Magnetic moments of Nd3Mn8Ge4 (P63mc)

The starting structure is that of Ca3Cu8Sn4 (P63mc), with Ca replaced by Nd, Cu replaced by Mn, and Sn replaced by Ge.

Method
VASP relaxed the atoms and the lattice in PBE, with PBE PAW potentials (Mn_pv, Ge_d, Nd_3), a 520 eV cutoff, Gaussian smearing of 0.1 eV and 4×4×4 k-points along the computed cell's own vectors. The spins are collinear and spin–orbit coupling is left out, so no moment has an orbital part. An atom's moment is the part within a sphere round it, so the atoms' moments needn't add up to the cell's. In a test, such moments on V to Ni lay typically 0.2 to 0.4 μB from measured ordered moments.

Computing times, on virtual CPUs of a shared server
Method | k-points | Work | Runs | Total CPU time
PBE (VASP) | 4×4×4 | 1 cell of 30 atoms, relaxed | 4 | 28 h
A total includes any relaxation, mostly from another method's geometry, and further runs for band edges, spin states, other properties or references, whose cells and meshes can differ.

The 4f electrons of Nd are frozen in the core, as in Nd³⁺, so no computed moment includes theirs. By Hund's rules the free ion has 3.27 μB, from spin and orbit together, and a crystal's field can lower that. The PBE formation energy is against the pure elements, each relaxed by the same method, and has no fitted corrections. In a test on known compounds, such values lay typically 0.05 eV per atom from measured enthalpies, and over 0.18 in one case of ten. It doesn't show whether the crystal is stable against other compounds.

Structure
The crystal is hexagonal (P63mc). Its 30-atom cell in JSON:
{"lattice_angstrom": [[8.8347, 0.0, 0.0], [-4.4174, 7.6511, 0.0], [0.0, 0.0, 7.5145]], "species": ["Mn", "Mn", "Mn", "Mn", "Mn", "Mn", "Mn", "Mn", "Mn", "Mn", "Mn", "Mn", "Mn", "Mn", "Mn", "Mn", "Ge", "Ge", "Ge", "Ge", "Ge", "Ge", "Ge", "Ge", "Nd", "Nd", "Nd", "Nd", "Nd", "Nd"], "fractional": [[0.9058, 0.0942, 0.9705], [0.0, 0.0, 0.2254], [0.8402, 0.1598, 0.6678], [0.8116, 0.9058, 0.4705], [0.1598, 0.3197, 0.1678], [0.8402, 0.6803, 0.6678], [0.0942, 0.9058, 0.4705], [0.3197, 0.1598, 0.6678], [0.0, 0.0, 0.7254], [0.6667, 0.3333, 0.3416], [0.6803, 0.8402, 0.1678], [0.0942, 0.1884, 0.4705], [0.1884, 0.0942, 0.9705], [0.9058, 0.8116, 0.9705], [0.1598, 0.8402, 0.1678], [0.3333, 0.6667, 0.8416], [0.6667, 0.3333, 0.6891], [0.3379, 0.169, 0.2849], [0.831, 0.169, 0.2849], [0.169, 0.831, 0.7849], [0.6621, 0.831, 0.7849], [0.3333, 0.6667, 0.1891], [0.831, 0.6621, 0.2849], [0.169, 0.3379, 0.7849], [0.5263, 0.0526, 0.9941], [0.4737, 0.5263, 0.4941], [0.0526, 0.5263, 0.4941], [0.5263, 0.4737, 0.9941], [0.9474, 0.4737, 0.9941], [0.4737, 0.9474, 0.4941]]}

Spin moments in μB, without the 4f electrons of Nd, in the same order of atoms:
PBE: −1.78 −0.83 2.71 −1.78 2.71 2.71 −1.78 2.71 −0.83 3.05 2.71 −1.78 −1.78 −1.78 2.71 3.05 −0.07 −0.03 −0.03 −0.03 −0.03 −0.07 −0.03 −0.03 −0.12 −0.12 −0.12 −0.12 −0.12 −0.12

Results
Property | Method and value
Net spin moment of the 30-atom cell, without the 4f electrons of Nd | PBE gives 8.54 μB
Formation energy | PBE gives −0.300 eV/atom
Volume | PBE gives 16.93 Å³ per atom

In PBE the state given has antiparallel spins that don't cancel, and no gap or one of under 0.1 eV. Its spins started with sizes of 4 μB on Mn. The crystal was relaxed from a start with parallel spins. No other order was tried, so the true one is left open. The relaxation kept the symmetry of the atoms and their starting spins. Any distortions of under 0.02 Å were then averaged out.